Relaxed structures: TiNbCN

In TiNbCN, every Ti atom was replaced by Zr, Hf or Ta. Each began in the structure of TiNbCN, and the atoms and the lattice relaxed within its symmetry.

TiNbCN (R3m), relaxed in PBE (VASP):
{"group": "R3m", "cell": {"a": 3.087, "c": 15.26}, "sites": [["C", "3a", 0, 0, 0.7469], ["N", "3a", 0, 0, 0.2524], ["Nb", "3a", 0, 0, 0.4974], ["Ti", "3a", 0, 0, 0.0033]]}

ZrNbCN (R3m), relaxed in PBE (VASP):
{"group": "R3m", "cell": {"a": 3.212, "c": 15.815}, "sites": [["C", "3a", 0, 0, 0.7533], ["N", "3a", 0, 0, 0.2475], ["Nb", "3a", 0, 0, 0.4971], ["Zr", "3a", 0, 0, 0.0021]]}

TaNbCN (R3m), relaxed in PBE (VASP):
{"group": "R3m", "cell": {"a": 3.152, "c": 15.523}, "sites": [["C", "3a", 0, 0, 0.7487], ["N", "3a", 0, 0, 0.2525], ["Nb", "3a", 0, 0, 0.4929], ["Ta", "3a", 0, 0, 0.0059]]}

HfNbCN (R3m), held on the lattice of TiNbCN, relaxed in PBE (VASP):
{"group": "R3m", "cell": {"a": 3.087, "c": 15.26}, "sites": [["C", "3a", 0, 0, 0.7513], ["Hf", "3a", 0, 0, 0.0013], ["N", "3a", 0, 0, 0.2495], ["Nb", "3a", 0, 0, 0.4979]]}
